Relaxed structures: HfWO4

In HfWO4, one W atom in 4 was replaced by Nb, Mo or Sn. All runs used one cell of 24 atoms, in which the atoms and the lattice relaxed.

Nb substituting for W in HfWO4 (Cmmm), 1 in 4, relaxed in PBEsol (VASP):
{"group": "Immm", "cell": {"a": 6.774, "b": 6.938, "c": 12.137}, "sites": [["Hf", "4i", 0, 0, 0.1249], ["Hf", "4i", 0, 0, 0.3746], ["Nb", "2d", 0, 0.5, 0], ["O", "4e", 0.2032, 0, 0], ["O", "4f", 0.2032, 0, 0.5], ["O", "8l", 0, 0.2962, 0.3778], ["O", "8l", 0, 0.3038, 0.1303], ["O", "8m", 0.2049, 0, 0.2489], ["W", "2b", 0, 0.5, 0.5], ["W", "4j", 0, 0.5, 0.258]]}

Sn substituting for W in HfWO4 (Cmmm), 1 in 4, relaxed in PBEsol (VASP):
{"group": "Immm", "cell": {"a": 6.78, "b": 6.876, "c": 12.432}, "sites": [["Hf", "4i", 0, 0, 0.1257], ["Hf", "4i", 0, 0, 0.3754], ["O", "4e", 0.1998, 0, 0], ["O", "4f", 0.1903, 0, 0.5], ["O", "8l", 0, 0.2975, 0.3805], ["O", "8l", 0, 0.3069, 0.1415], ["O", "8m", 0.2067, 0, 0.2467], ["Sn", "2d", 0, 0.5, 0], ["W", "2b", 0, 0.5, 0.5], ["W", "4j", 0, 0.5, 0.262]]}
